Relaxed structures: CaTiF6

In CaTiF6, every Ti atom was replaced by Si, Zr, Sn or Hf. Each began in the structure of CaTiF6, and the atoms and the lattice relaxed within its symmetry.

CaTiF6 (Fm-3m), relaxed in r2SCAN+rVV10+SOC (our DFT code):
{"group": "Fm-3m", "cell": {"a": 8.217}, "sites": [["Ca", "4a", 0, 0, 0], ["F", "24e", 0, 0, 0.2727], ["Ti", "4b", 0, 0, 0.5]]}

CaTiF6 (Fm-3m), relaxed in M06-SX (VASP):
{"group": "Fm-3m", "cell": {"a": 8.278}, "sites": [["Ca", "4a", 0, 0, 0], ["F", "24e", 0, 0, 0.2741], ["Ti", "4b", 0, 0, 0.5]]}

CaTiF6 (Fm-3m), relaxed in vdW-DF-cx (SIESTA):
{"group": "Fm-3m", "cell": {"a": 8.283}, "sites": [["Ca", "4a", 0, 0, 0], ["F", "24e", 0, 0, 0.2731], ["Ti", "4b", 0, 0, 0.5]]}

CaSiF6 (Fm-3m), relaxed in r2SCAN-L (VASP):
{"group": "Fm-3m", "cell": {"a": 7.864}, "sites": [["Ca", "4a", 0, 0, 0], ["F", "24e", 0, 0, 0.2843], ["Si", "4b", 0, 0, 0.5]]}

CaSiF6 (Fm-3m), relaxed in r2SCAN+rVV10+SOC (our DFT code):
{"group": "Fm-3m", "cell": {"a": 7.842}, "sites": [["Ca", "4a", 0, 0, 0], ["F", "24e", 0, 0, 0.2847], ["Si", "4b", 0, 0, 0.5]]}

CaSiF6 (Fm-3m), relaxed in HSE06 (our DFT code):
{"group": "Fm-3m", "cell": {"a": 7.89}, "sites": [["Ca", "4a", 0, 0, 0], ["F", "24e", 0, 0, 0.286], ["Si", "4b", 0, 0, 0.5]]}

CaSiF6 (Fm-3m), relaxed in vdW-DF-cx (SIESTA):
{"group": "Fm-3m", "cell": {"a": 7.933}, "sites": [["Ca", "4a", 0, 0, 0], ["F", "24e", 0, 0, 0.2829], ["Si", "4b", 0, 0, 0.5]]}

CaZrF6 (Fm-3m), relaxed in r2SCAN (our DFT code):
{"group": "Fm-3m", "cell": {"a": 8.533}, "sites": [["Ca", "4a", 0, 0, 0], ["F", "24e", 0, 0, 0.2639], ["Zr", "4b", 0, 0, 0.5]]}

CaZrF6 (Fm-3m), relaxed in r2SCAN-L (VASP):
{"group": "Fm-3m", "cell": {"a": 8.522}, "sites": [["Ca", "4a", 0, 0, 0], ["F", "24e", 0, 0, 0.2632], ["Zr", "4b", 0, 0, 0.5]]}

CaZrF6 (Fm-3m), relaxed in r2SCAN+rVV10+SOC (our DFT code):
{"group": "Fm-3m", "cell": {"a": 8.509}, "sites": [["Ca", "4a", 0, 0, 0], ["F", "24e", 0, 0, 0.2635], ["Zr", "4b", 0, 0, 0.5]]}

CaZrF6 (Fm-3m), relaxed in vdW-DF-cx (SIESTA):
{"group": "Fm-3m", "cell": {"a": 8.564}, "sites": [["Ca", "4a", 0, 0, 0], ["F", "24e", 0, 0, 0.2639], ["Zr", "4b", 0, 0, 0.5]]}

CaSnF6 (Fm-3m), relaxed in LDA (our DFT code):
{"group": "Fm-3m", "cell": {"a": 8.303}, "sites": [["Ca", "4a", 0, 0, 0], ["F", "24e", 0, 0, 0.2643], ["Sn", "4b", 0, 0, 0.5]]}

CaSnF6 (Fm-3m), relaxed in r2SCAN+rVV10+SOC (our DFT code):
{"group": "Fm-3m", "cell": {"a": 8.401}, "sites": [["Ca", "4a", 0, 0, 0], ["F", "24e", 0, 0, 0.266], ["Sn", "4b", 0, 0, 0.5]]}

CaSnF6 (Fm-3m), relaxed in vdW-DF-cx (SIESTA):
{"group": "Fm-3m", "cell": {"a": 8.529}, "sites": [["Ca", "4a", 0, 0, 0], ["F", "24e", 0, 0, 0.2646], ["Sn", "4b", 0, 0, 0.5]]}

CaHfF6 (Fm-3m), relaxed in r2SCAN (our DFT code):
{"group": "Fm-3m", "cell": {"a": 8.506}, "sites": [["Ca", "4a", 0, 0, 0], ["F", "24e", 0, 0, 0.2646], ["Hf", "4b", 0, 0, 0.5]]}

CaHfF6 (Fm-3m), relaxed in r2SCAN-L (VASP):
{"group": "Fm-3m", "cell": {"a": 8.476}, "sites": [["Ca", "4a", 0, 0, 0], ["F", "24e", 0, 0, 0.2646], ["Hf", "4b", 0, 0, 0.5]]}

CaHfF6 (Fm-3m), relaxed in r2SCAN+rVV10+SOC (our DFT code):
{"group": "Fm-3m", "cell": {"a": 8.479}, "sites": [["Ca", "4a", 0, 0, 0], ["F", "24e", 0, 0, 0.2643], ["Hf", "4b", 0, 0, 0.5]]}

CaHfF6 (Fm-3m), relaxed in M06-SX (VASP):
{"group": "Fm-3m", "cell": {"a": 8.534}, "sites": [["Ca", "4a", 0, 0, 0], ["F", "24e", 0, 0, 0.2665], ["Hf", "4b", 0, 0, 0.5]]}

CaHfF6 (Fm-3m), relaxed in vdW-DF-cx (SIESTA):
{"group": "Fm-3m", "cell": {"a": 8.53}, "sites": [["Ca", "4a", 0, 0, 0], ["F", "24e", 0, 0, 0.2649], ["Hf", "4b", 0, 0, 0.5]]}

CaSiF6 (Fm-3m), held on the lattice of CaTiF6, relaxed in r2SCAN (our DFT code):
{"group": "Fm-3m", "cell": {"a": 8.241}, "sites": [["Ca", "4a", 0, 0, 0], ["F", "24e", 0, 0, 0.2918], ["Si", "4b", 0, 0, 0.5]]}

CaSiF6 (Fm-3m), held on the lattice of CaTiF6, relaxed in PBEsol (VASP):
{"group": "Fm-3m", "cell": {"a": 8.233}, "sites": [["Ca", "4a", 0, 0, 0], ["F", "24e", 0, 0, 0.2902], ["Si", "4b", 0, 0, 0.5]]}

CaSiF6 (Fm-3m), held on the lattice of CaTiF6, relaxed in LDA (our DFT code):
{"group": "Fm-3m", "cell": {"a": 8.106}, "sites": [["Ca", "4a", 0, 0, 0], ["F", "24e", 0, 0, 0.2892], ["Si", "4b", 0, 0, 0.5]]}

CaSiF6 (Fm-3m), held on the lattice of CaTiF6, relaxed in r2SCAN-L (VASP):
{"group": "Fm-3m", "cell": {"a": 8.241}, "sites": [["Ca", "4a", 0, 0, 0], ["F", "24e", 0, 0, 0.2908], ["Si", "4b", 0, 0, 0.5]]}

CaSiF6 (Fm-3m), held on the lattice of CaTiF6, relaxed in r2SCAN+rVV10+SOC (our DFT code):
{"group": "Fm-3m", "cell": {"a": 8.217}, "sites": [["Ca", "4a", 0, 0, 0], ["F", "24e", 0, 0, 0.2913], ["Si", "4b", 0, 0, 0.5]]}

CaSiF6 (Fm-3m), held on the lattice of CaTiF6, relaxed in HSE06 (our DFT code):
{"group": "Fm-3m", "cell": {"a": 8.255}, "sites": [["Ca", "4a", 0, 0, 0], ["F", "24e", 0, 0, 0.2926], ["Si", "4b", 0, 0, 0.5]]}

CaSiF6 (Fm-3m), held on the lattice of CaTiF6, relaxed in vdW-DF-cx (SIESTA):
{"group": "Fm-3m", "cell": {"a": 8.283}, "sites": [["Ca", "4a", 0, 0, 0], ["F", "24e", 0, 0, 0.2887], ["Si", "4b", 0, 0, 0.5]]}
